Crystal record: Rb3MgMn2F9 (P63/mmc)

The starting structure is that of RbMgF3 (P63/mmc), with the Mg on one of its sites replaced by Mn.

VASP relaxed the atoms and the lattice in PBE+U, with PBE PAW potentials (F, Mg, Mn_pv, Rb_sv), a 520 eV cutoff, Gaussian smearing of 0.05 eV, U = 3.9 eV on Mn d and 4×4×2 k-points along the computed cell's own vectors. r2SCAN was run once at that geometry, with no U, from the same starting spins. The spins are collinear and spin–orbit coupling is left out, so no moment has an orbital part. An atom's moment is the part within a sphere round it, so the atoms' moments needn't add up to the cell's. In a test, such moments on V to Ni lay typically 0.2 to 0.4 μB from measured ordered moments. In a test, a search of spin orders like the one below ended with antiparallel spins for three in four known antiferromagnets, and with parallel ones for seven in eight ferromagnets.

Computing times, on virtual CPUs of a shared server
Method | k-points | Work | Runs | Total CPU time
PBE+U (VASP) | 4×4×2 | 1 cell of 30 atoms, relaxed | 6 | 3.5 h
r2SCAN (VASP) | 4×4×2 | 1 cell of 30 atoms, fixed geometry | 1 | 67 min
A total includes any relaxation, mostly from another method's geometry, and further runs for band edges, spin states, other properties or references, whose cells and meshes can differ.

The PBE+U formation energy is against the pure elements, each relaxed by the same method but with no U on Mn. It includes the fitted corrections of Wang et al. (2021) that the Materials Project uses: −0.462 eV for each F and −1.668 eV for each Mn. In a test on known compounds, such values lay typically 0.05 eV per atom from measured enthalpies, and over 0.18 in one case of ten. It doesn't show whether the crystal is stable against other compounds.

The crystal is hexagonal (P63/mmc). Its 30-atom cell in extended XYZ format, in Å:
30
Lattice="6.0671 0 0 -3.0336 5.2543 0 0 0 14.9078" pbc="T T T"
F -1.381 2.706 11.181
F 3.034 0.157 3.727
F 1.653 2.549 3.727
F 1.381 2.706 11.181
F 0 5.097 11.181
F 4.414 2.549 3.727
F 1.582 4.416 8.608
F 3.034 3.578 1.154
F 4.615 0.838 1.154
F -1.582 4.416 8.608
F 0 1.677 8.608
F 1.452 0.838 6.3
F 3.034 3.578 6.3
F 1.452 0.838 1.154
F 4.615 0.838 6.3
F -1.582 4.416 13.754
F 1.582 4.416 13.754
F 0 1.677 13.754
Mg 0 0 7.454
Mg 0 0 0
Mn 3.034 1.751 5.213
Mn 0 3.503 12.667
Mn 0 3.503 9.695
Mn 3.034 1.751 2.241
Rb 0 0 11.181
Rb 0 0 3.727
Rb 3.034 1.751 8.923
Rb 0 3.503 1.469
Rb 0 3.503 5.985
Rb 3.034 1.751 13.439

Spin moments in μB, in the same order of atoms:
PBE+U: 0.00 0.00 0.00 0.00 0.00 0.00 −0.02 −0.02 −0.02 −0.02 −0.02 0.02 0.02 −0.02 0.02 0.02 0.02 0.02 0.00 0.00 4.67 4.67 −4.67 −4.67 0.00 0.00 0.00 0.00 0.00 0.00
r2SCAN: 0.00 0.00 0.00 0.00 0.00 0.00 −0.03 −0.03 −0.03 −0.03 −0.03 0.03 0.03 −0.03 0.03 0.03 0.03 0.03 0.00 0.00 4.61 4.61 −4.61 −4.61 0.00 0.00 0.00 0.00 0.00 0.00

Property | Method and value
Net spin moment of the 30-atom cell | PBE+U gives 0.00 μB, r2SCAN gives 0.00 μB
Formation energy | PBE+U gives −3.185 eV/atom
Volume | PBE+U gives 15.84 Å³ per atom

In PBE+U the state given has antiparallel spins that cancel, and a gap at the computed k-points. Its spins started with sizes of 5 μB on Mn. The crystal was first relaxed from a start with parallel spins, and two other patterns of signs were then tried at that geometry. The lower lay 5 meV per atom of Mn below the first state, so it was relaxed in its turn and is the one given. The first had parallel spins, with a net moment of 20.00 μB for this cell. So small a difference leaves the true order open. The relaxation kept the symmetry of the atoms and their starting spins. Any distortions of under 0.02 Å were then averaged out.